Relaxed structures: TaWMo4P6

Biaxial strain was applied to TaWMo4P6 in the (010) plane. Positive strain is tensile. Indices refer to the conventional cell of the ordered crystal (Pmm2). On the hexagonal axes of the simpler crystal in which Ta and W aren't told apart, (010) is of the type {0001}. The atoms and the rest of the lattice relaxed, so that the only stress is the imposed one.

TaWMo4P6 (Pmm2), -1.6% biaxial strain in the (010) plane, relaxed in PBEsol (VASP):
{"group": "Pmm2", "cell": {"a": 3.165, "b": 9.716, "c": 5.491}, "sites": [["Mo", "2g", 0, 0.3358, 0.9986], ["Mo", "2h", 0.5, 0.3356, 0.5011], ["P", "1b", 0, 0.5, 0.3332], ["P", "1d", 0.5, 0.5, 0.8334], ["P", "2g", 0, 0.1713, 0.3309], ["P", "2h", 0.5, 0.1692, 0.8358], ["Ta", "1c", 0.5, 0, 0.5007], ["W", "1a", 0, 0, 0.9997]]}

TaWMo4P6 (Pmm2), -0.8% biaxial strain in the (010) plane, relaxed in PBEsol (VASP):
{"group": "Pmm2", "cell": {"a": 3.191, "b": 9.664, "c": 5.535}, "sites": [["Mo", "2g", 0, 0.3358, 0.9986], ["Mo", "2h", 0.5, 0.3356, 0.5011], ["P", "1b", 0, 0.5, 0.3331], ["P", "1d", 0.5, 0.5, 0.8334], ["P", "2g", 0, 0.1713, 0.3307], ["P", "2h", 0.5, 0.1692, 0.836], ["Ta", "1c", 0.5, 0, 0.5009], ["W", "1a", 0, 0, 0.9996]]}

TaWMo4P6 (Pmm2), +0.8% biaxial strain in the (010) plane, relaxed in PBEsol (VASP):
{"group": "Pmm2", "cell": {"a": 3.242, "b": 9.563, "c": 5.624}, "sites": [["Mo", "2g", 0, 0.3357, 0.9986], ["Mo", "2h", 0.5, 0.3356, 0.5011], ["P", "1b", 0, 0.5, 0.333], ["P", "1d", 0.5, 0.5, 0.8334], ["P", "2g", 0, 0.1712, 0.3305], ["P", "2h", 0.5, 0.1692, 0.8364], ["Ta", "1c", 0.5, 0, 0.5011], ["W", "1a", 0, 0, 0.9994]]}

TaWMo4P6 (Pmm2), +1.6% biaxial strain in the (010) plane, relaxed in PBEsol (VASP):
{"group": "Pmm2", "cell": {"a": 3.268, "b": 9.513, "c": 5.669}, "sites": [["Mo", "2g", 0, 0.3357, 0.9986], ["Mo", "2h", 0.5, 0.3355, 0.5011], ["P", "1b", 0, 0.5, 0.333], ["P", "1d", 0.5, 0.5, 0.8334], ["P", "2g", 0, 0.1712, 0.3303], ["P", "2h", 0.5, 0.1692, 0.8365], ["Ta", "1c", 0.5, 0, 0.5012], ["W", "1a", 0, 0, 0.9993]]}

TaWMo4P6 (Pmm2), +1.6% biaxial strain in the (010) plane, other dimensions held, relaxed in PBEsol (VASP):
{"group": "Pmm2", "cell": {"a": 3.268, "b": 9.613, "c": 5.669}, "sites": [["Mo", "2g", 0, 0.3357, 0.9985], ["Mo", "2h", 0.5, 0.3356, 0.5011], ["P", "1b", 0, 0.5, 0.333], ["P", "1d", 0.5, 0.5, 0.8334], ["P", "2g", 0, 0.1711, 0.3304], ["P", "2h", 0.5, 0.1691, 0.8365], ["Ta", "1c", 0.5, 0, 0.5012], ["W", "1a", 0, 0, 0.9993]]}
